Relaxed structures: Hf4SnC2As

One point defect at a time was put into Hf4SnC2As: As vacancy; Sn interstitial. The perfect cell has 32 atoms. Its lattice was held, and the atoms relaxed.

A neutral As vacancy in Hf4SnC2As (P-6m2), 32-atom cell, relaxed in r2SCAN (VASP):
{"group": "P-6m2", "cell": {"a": 6.762, "c": 13.358}, "sites": [["As", "3k", 0.5007, 0.0014, 0.5], ["C", "2i", "2/3", "1/3", 0.271], ["C", "6n", 0.1677, 0.3353, 0.2687], ["Hf", "2g", 0, 0, 0.1798], ["Hf", "2h", "1/3", "2/3", 0.3608], ["Hf", "6n", 0.3327, 0.1663, 0.3605], ["Hf", "6n", 0.5001, 0.0002, 0.1782], ["Sn", "1c", "1/3", "2/3", 0], ["Sn", "3j", 0.3308, 0.1654, 0]]}

A neutral As vacancy in Hf4SnC2As (P-6m2), 32-atom cell, relaxed in PBEsol (VASP):
{"group": "P-6m2", "cell": {"a": 6.692, "c": 13.369}, "sites": [["As", "3k", 0.1676, 0.3352, 0.5], ["C", "2h", "1/3", "2/3", 0.2702], ["C", "6n", 0.3318, 0.1659, 0.2679], ["Hf", "2g", 0, 0, 0.3595], ["Hf", "2i", "2/3", "1/3", 0.1788], ["Hf", "6n", 0.1669, 0.3338, 0.1777], ["Hf", "6n", 0.5006, 0.0013, 0.3596], ["Sn", "1a", 0, 0, 0], ["Sn", "3j", 0.5012, 0.0023, 0]]}

A neutral Sn interstitial in Hf4SnC2As (P-6m2), 32-atom cell, relaxed in r2SCAN (VASP):
{"group": "P-6", "cell": {"a": 6.762, "c": 13.358}, "sites": [["As", "1d", "1/3", "2/3", 0.5], ["As", "3k", 0.3324, 0.1659, 0.5], ["C", "2g", 0, 0, 0.2714], ["C", "6l", 0.5006, 0.004, 0.2705], ["Hf", "2h", "1/3", "2/3", 0.185], ["Hf", "2i", "2/3", "1/3", 0.3615], ["Hf", "6l", 0.1659, 0.8334, 0.3611], ["Hf", "6l", 0.3326, 0.1667, 0.18], ["Sn", "1a", 0, 0, 0], ["Sn", "1e", "2/3", "1/3", 0], ["Sn", "3j", 0.0989, 0.4296, 0]]}

A neutral Sn interstitial in Hf4SnC2As (P-6m2), 32-atom cell, relaxed in PBEsol (VASP):
{"group": "P-6", "cell": {"a": 6.692, "c": 13.369}, "sites": [["As", "1d", "1/3", "2/3", 0.5], ["As", "3k", 0.3324, 0.1658, 0.5], ["C", "2g", 0, 0, 0.2698], ["C", "6l", 0.5003, 0.0036, 0.2694], ["Hf", "2h", "1/3", "2/3", 0.1842], ["Hf", "2i", "2/3", "1/3", 0.3604], ["Hf", "6l", 0.1659, 0.8334, 0.36], ["Hf", "6l", 0.3329, 0.1677, 0.1791], ["Sn", "1a", 0, 0, 0], ["Sn", "1e", "2/3", "1/3", 0], ["Sn", "3j", 0.0988, 0.4296, 0]]}
